Relaxed structures: PtSeTe

One point defect at a time was put into PtSeTe: Se vacancy; H interstitial. The perfect cell has 36 atoms. Its lattice was held, and the atoms relaxed.

A neutral Se vacancy in PtSeTe (C2/m), 36-atom cell, relaxed in PBEsol:
35
Lattice="-2.8722 5.8479 -5.5178 2.8722 5.8479 5.5178 12.1415 0 -0.8378" pbc="T T T"
Te 6.922 5.848 -5.046
Se 3.672 5.848 -4.496
Pt 7.667 3.895 -3.382
Pt 7.667 7.801 -3.382
Pt 1.601 5.848 -3.005
Se 5.57 3.881 -1.961
Se 5.57 7.815 -1.961
Te 8.342 1.908 -1.713
Te 8.397 5.848 -1.739
Te 8.342 9.787 -1.713
Se -0.521 1.958 -1.553
Se -0.5 5.848 -1.568
Se -0.521 9.738 -1.553
Te 2.336 3.889 -1.361
Te 2.336 7.807 -1.361
Pt 6.094 1.994 -0.384
Pt 6.032 5.848 -0.438
Pt 6.094 9.702 -0.384
Pt 0.027 3.904 -0.003
Pt 0.027 7.792 -0.003
Te 9.845 3.946 0.526
Te 9.845 7.75 0.526
Se 12.64 1.949 0.733
Se 12.781 5.848 0.67
Se 12.64 9.747 0.733
Te 3.768 1.951 0.852
Te 3.647 5.848 0.891
Te 3.768 9.745 0.852
Se 6.554 4.054 1.22
Se 6.554 7.642 1.22
Pt 10.637 5.848 2.137
Pt 4.435 3.919 2.541
Pt 4.435 7.777 2.541
Te 5.199 5.848 4.213
Pt 15.006 5.848 4.679

A neutral H interstitial in PtSeTe (C2/m), 36-atom cell, relaxed in PBEsol:
37
Lattice="-2.8722 5.8479 -5.5178 2.8722 5.8479 5.5178 12.1415 0 -0.8378" pbc="T T T"
Te 6.919 5.829 -5.084
H 3.828 4.842 -4.892
Se 3.843 6.342 -3.996
Pt 7.647 3.892 -3.401
Pt 7.651 7.765 -3.435
Pt 1.627 5.952 -2.893
Se 5.505 7.69 -2.092
Se 5.543 3.864 -2.001
Te 8.371 9.699 -1.761
Te 8.406 1.958 -1.725
Te 8.385 5.839 -1.748
Se -0.497 1.977 -1.564
Se -0.507 5.869 -1.558
Se -0.513 9.772 -1.558
Te 2.341 3.935 -1.294
Te 2.321 7.888 -1.229
Pt 12.137 3.919 -0.833
Pt 12.116 7.824 -0.819
Pt 6.032 5.831 -0.451
Pt 6.051 9.645 -0.491
Pt 6.097 2.018 -0.354
Pt -0.002 0.015 -0.003
Te 9.794 3.91 0.472
Te 9.776 7.783 0.474
Se 12.642 1.962 0.72
Se 12.625 5.864 0.737
Se 12.626 9.765 0.737
Te 3.724 2.012 0.918
Te 3.716 5.886 0.903
Te 3.818 9.84 0.93
Se 6.547 7.767 1.089
Se 6.572 3.982 1.177
Pt 10.53 5.851 2.15
Pt 4.468 3.953 2.577
Pt 4.482 7.831 2.555
Se 8.478 5.86 3.639
Te 5.22 5.896 4.233
